Crystal record: Cs2Bi2S3Se (P3m1)

This crystal was derived from Cs2La2S3Se (P3m1) by replacing La by Bi.

Structure relaxed by HSE06 in our DFT code. Relaxed separately: r2SCAN (our DFT code), the machine-learned potential PET-MAD-S 1.6 and LAK (VASP).

Computing times, on virtual CPUs of a shared AMD EPYC server
Method | k-points | One run
HSE06 (our DFT code) | 7×7×2 | 78 s on 2 CPUs
r2SCAN (our DFT code) | 7×7×2 | 48 s on 1 CPU
LAK (VASP) | 7×7×2 | not given
B1WC (VASP) | 4×4×1 | not given
PET-MAD-S 1.6 | n/a | under 1 s on 1 CPU
One run is the wall time to compute the 8-atom cell from scratch, at fixed geometry with those k-points, plus any analysis of its bands, orbitals and charges, which differs between methods. Semilocal runs correct the energies, forces and stresses of B1WC (VASP) for a coarse k-mesh, and a single run's time leaves them out.

Spin-orbit coupling is left out of the properties listed below, though the crystal holds Bi. The formation energy's elemental references include the S8 molecule.

Property | HSE06 | r2SCAN | PET-MAD-S 1.6 | LAK
Band gap (eV) | 1.63 | 1.35 | n/a | 1.52
Formation energy (eV/atom) | −0.800 | −0.915 | −0.928 | −0.906
Volume per atom (Å³) | 31.32 | 31.51 | 31.57 | 32.68
Bulk modulus (GPa) | n/a | n/a | 37 | n/a
Harmonic-mean electron mass (m_e) | n/a | 0.273 | n/a | 0.306
Harmonic-mean hole mass (m_e) | n/a | 0.95 | n/a | 1.07
Shear modulus (GPa) | n/a | n/a | 20 | n/a
Debye temperature from elasticity (K) | n/a | n/a | 198 | n/a
Highest TO phonon at Γ (cm⁻¹) | 252 | 250 | 248 | n/a

In HSE06 the gap is indirect. Local-orbital PBEsol in the program PySCF disagrees on the band gap, giving 0.91 eV.

At 0 K, HSE06 finds no imaginary vibration at the zone centre.

The crystal is trigonal (P3m1). Its primitive cell in extended XYZ format, in Å:
8
Lattice="4.2163 0 0 -2.1082 3.6514 0 0 0 16.2762" pbc="T T T"
S 0 0 5.494
S 0 2.434 2.47
S 0 2.434 13.761
Se 0 0 10.592
Cs 0 0 16.236
Cs 0 2.434 7.968
Bi 2.108 1.217 3.976
Bi 2.108 1.217 12.25